Relaxed structures: NiAl

In NiAl, every Ni atom was replaced by Co or Ir. Each began in the structure of NiAl, and the atoms and the lattice relaxed within its symmetry.

IrAl (Pm-3m), relaxed in LDA (VASP):
{"group": "Pm-3m", "cell": {"a": 2.978}, "sites": [["Al", "1b", 0.5, 0.5, 0.5], ["Ir", "1a", 0, 0, 0]]}

IrAl (Pm-3m), held on the lattice of NiAl, relaxed in LDA (VASP):
{"group": "Pm-3m", "cell": {"a": 2.837}, "sites": [["Al", "1b", 0.5, 0.5, 0.5], ["Ir", "1a", 0, 0, 0]]}
